Relaxed structures: La2C2O

Films of La2C2O with (010) faces were cut to different thicknesses. Each has the bulk's composition, and bare surfaces. Indices refer to the conventional cell of the ordered crystal (C2/c). The in-plane lattice was held at the bulk's, and all atoms relaxed.

La2C2O (C2/c), relaxed in r2SCAN:
{"group": "C2/c", "cell": {"a": 13.686, "b": 4.381, "c": 6.742, "beta": 108.87}, "sites": [["C", "8f", 0.2258, 0.3695, 0.5212], ["La", "8f", 0.1291, 0.1676, 0.0943], ["O", "4e", 0, 0.0376, 0.75]]}

The (010) surface of La2C2O (C2/c), 4.3 Å film, relaxed in PBEsol:
20
Lattice="13.1017 0.0005 0 -1.1517 6.5746 0 0 0 16.926" pbc="T T F"
C 2.589 1.111 7.408
C 9.14 1.111 7.407
C 3.386 2.177 7.407
C 9.937 2.177 7.408
La 5 0.129 7.707
La 11.55 0.129 7.707
La 0.976 3.159 7.707
La 7.526 3.159 7.707
O -0.864 4.931 8.007
O 5.687 4.931 8.006
O -0.288 1.644 8.919
O 6.263 1.644 8.92
La 4.424 3.416 9.219
La 10.974 3.416 9.219
La 0.4 6.446 9.219
La 6.95 6.446 9.219
C 2.013 4.398 9.518
C 8.564 4.398 9.519
C 2.811 5.464 9.519
C 9.361 5.464 9.518

The (010) surface of La2C2O (C2/c), 4.3 Å film, relaxed in r2SCAN:
20
Lattice="13.1593 -0.0328 0 -1.1735 6.641 0 0 0 16.926" pbc="T T F"
C 2.594 1.126 7.381
C 9.173 1.109 7.381
C 3.399 2.179 7.381
C 9.979 2.161 7.381
La 5.017 0.11 7.704
La 11.597 0.094 7.705
La 0.976 3.194 7.705
La 7.555 3.177 7.704
O -0.88 4.981 8.007
O 5.7 4.964 8.008
O 6.286 1.644 8.918
O -0.293 1.66 8.919
La 4.43 3.431 9.222
La 11.01 3.414 9.221
La 0.389 6.515 9.221
La 6.969 6.498 9.222
C 2.007 4.447 9.545
C 8.586 4.429 9.545
C 2.813 5.499 9.545
C 9.392 5.482 9.545

The (010) surface of La2C2O (C2/c), 6.4 Å film, relaxed in PBEsol:
30
Lattice="13.1017 0.0005 0 -1.1517 6.5746 0 0 0 19.0703" pbc="T T F"
C 1.568 1.074 7.343
C 10.958 2.214 7.343
La 0.653 3.511 7.45
La 10.721 6.351 7.45
C 2.716 1.491 7.757
C 9.81 1.797 7.757
La 7.66 3.457 7.831
La 3.715 6.405 7.831
O 5.687 4.931 7.924
O -0.864 4.931 8.223
O 6.263 1.644 8.455
C 2.058 4.578 9.042
C 9.316 5.284 9.042
La 4.373 3.301 9.27
La 7.001 6.561 9.27
La 10.924 3.302 9.8
La 0.451 6.561 9.8
C 8.609 4.579 10.029
C 2.765 5.284 10.029
O -0.288 1.644 10.615
O 5.687 4.931 10.847
O -0.864 4.931 11.147
La 1.109 3.457 11.24
La 10.265 6.405 11.24
C 9.267 1.491 11.313
C 3.259 1.797 11.313
La 7.204 3.512 11.62
La 4.17 6.351 11.62
C 8.119 1.074 11.727
C 4.407 2.214 11.727

The (010) surface of La2C2O (C2/c), 6.4 Å film, relaxed in r2SCAN:
30
Lattice="13.1593 -0.0328 0 -1.1735 6.641 0 0 0 19.0703" pbc="T T F"
C 1.589 1.085 7.284
C 10.983 2.203 7.284
La 0.673 3.571 7.41
La 10.726 6.358 7.41
C 2.727 1.483 7.708
C 9.845 1.804 7.708
La 7.674 3.47 7.79
La 3.725 6.459 7.79
O 5.7 4.964 7.931
O -0.88 4.981 8.187
O 6.286 1.644 8.438
C 2.06 4.611 9.042
C 9.339 5.318 9.042
La 4.381 3.337 9.284
La 7.018 6.592 9.284
La 10.96 3.321 9.786
La 0.439 6.608 9.786
C 8.64 4.595 10.029
C 2.759 5.334 10.029
O -0.293 1.66 10.633
O 5.7 4.964 10.883
O -0.88 4.981 11.139
La 1.095 3.486 11.28
La 10.304 6.442 11.28
C 9.307 1.467 11.363
C 3.266 1.821 11.363
La 7.253 3.554 11.66
La 4.147 6.374 11.66
C 8.169 1.069 11.786
C 4.404 2.219 11.786

The (010) surface of La2C2O (C2/c), 8.6 Å film, relaxed in PBEsol:
40
Lattice="13.1017 0.0005 0 -1.1517 6.5746 0 0 0 21.2147" pbc="T T F"
C 9.245 1.339 7.08
C 3.281 1.949 7.08
C 2.525 1.153 7.732
C 10.001 2.134 7.732
La 11.862 0.04 7.799
La 0.663 3.248 7.799
La 7.575 3.483 8.016
La 3.799 6.379 8.016
O 5.687 4.931 8.188
O -0.864 4.931 8.256
O 6.263 1.644 8.7
C 2.085 4.468 9.133
C 9.289 5.394 9.133
La 8.265 0.177 9.238
La 4.261 3.111 9.238
O -0.288 1.644 9.436
La 10.838 3.448 9.819
La 0.536 6.415 9.819
C 8.566 4.712 10.087
C 2.808 5.151 10.087
C 9.142 1.424 11.127
C 3.384 1.863 11.127
La 11.414 0.16 11.396
La 1.112 3.128 11.396
O -0.864 4.931 11.778
La 7.689 3.464 11.976
La 3.685 6.398 11.976
C 2.661 1.181 12.081
C 9.865 2.107 12.081
O 5.687 4.931 12.515
O -0.288 1.644 12.959
O 6.263 1.644 13.027
La 8.151 0.196 13.199
La 4.375 3.092 13.199
La 11.287 3.328 13.416
La 0.088 6.535 13.416
C 1.949 4.441 13.483
C 9.425 5.422 13.483
C 8.67 4.626 14.134
C 2.705 5.236 14.134

The (010) surface of La2C2O (C2/c), 8.6 Å film, relaxed in r2SCAN:
40
Lattice="13.1593 -0.0328 0 -1.1735 6.641 0 0 0 21.2147" pbc="T T F"
C 9.308 1.363 6.997
C 3.265 1.924 6.997
C 2.521 1.14 7.651
C 10.051 2.147 7.651
La 11.921 -0.022 7.762
La 0.652 3.31 7.762
La 7.577 3.534 7.953
La 3.822 6.394 7.953
O 5.7 4.964 8.119
O -0.88 4.981 8.258
O 6.286 1.644 8.636
C 2.097 4.502 9.089
C 9.302 5.426 9.089
La 8.315 0.181 9.25
La 4.258 3.107 9.25
O -0.293 1.66 9.46
La 10.846 3.47 9.828
La 0.553 6.459 9.828
C 8.576 4.729 10.051
C 2.823 5.2 10.051
C 9.163 1.408 11.163
C 3.41 1.879 11.163
La 11.433 0.149 11.386
La 1.139 3.138 11.386
O -0.88 4.981 11.755
La 7.728 3.502 11.965
La 3.671 6.427 11.965
C 2.684 1.182 12.125
C 9.889 2.106 12.125
O 5.7 4.964 12.579
O -0.293 1.66 12.956
O 6.286 1.644 13.096
La 8.163 0.214 13.262
La 4.409 3.074 13.262
La 11.334 3.298 13.453
La 0.065 6.63 13.453
C 1.934 4.461 13.564
C 9.465 5.468 13.564
C 8.721 4.684 14.218
C 2.678 5.245 14.218
